Relaxed structures: CuSbSe2

In CuSbSe2, every Cu atom was replaced by Li, Ag or Au. Each began in the structure of CuSbSe2, and the atoms and the lattice relaxed within its symmetry.

CuSbSe2 (P3m1), unstable to distortion according to a learned potential, relaxed in PBEsol (VASP):
{"group": "P3m1", "cell": {"a": 3.977, "c": 7.311}, "sites": [["Cu", "1b", "1/3", "2/3", 0.9809], ["Sb", "1c", "2/3", "1/3", 0.5343], ["Se", "1b", "1/3", "2/3", 0.3078], ["Se", "1c", "2/3", "1/3", 0.917]]}

AgSbSe2 (P3m1), unstable to distortion according to a learned potential, relaxed in PBEsol (VASP):
{"group": "P3m1", "cell": {"a": 4.68, "c": 6.1}, "sites": [["Ag", "1b", "1/3", "2/3", 0.9679], ["Sb", "1c", "2/3", "1/3", 0.4757], ["Se", "1b", "1/3", "2/3", 0.4018], ["Se", "1c", "2/3", "1/3", 0.8947]]}
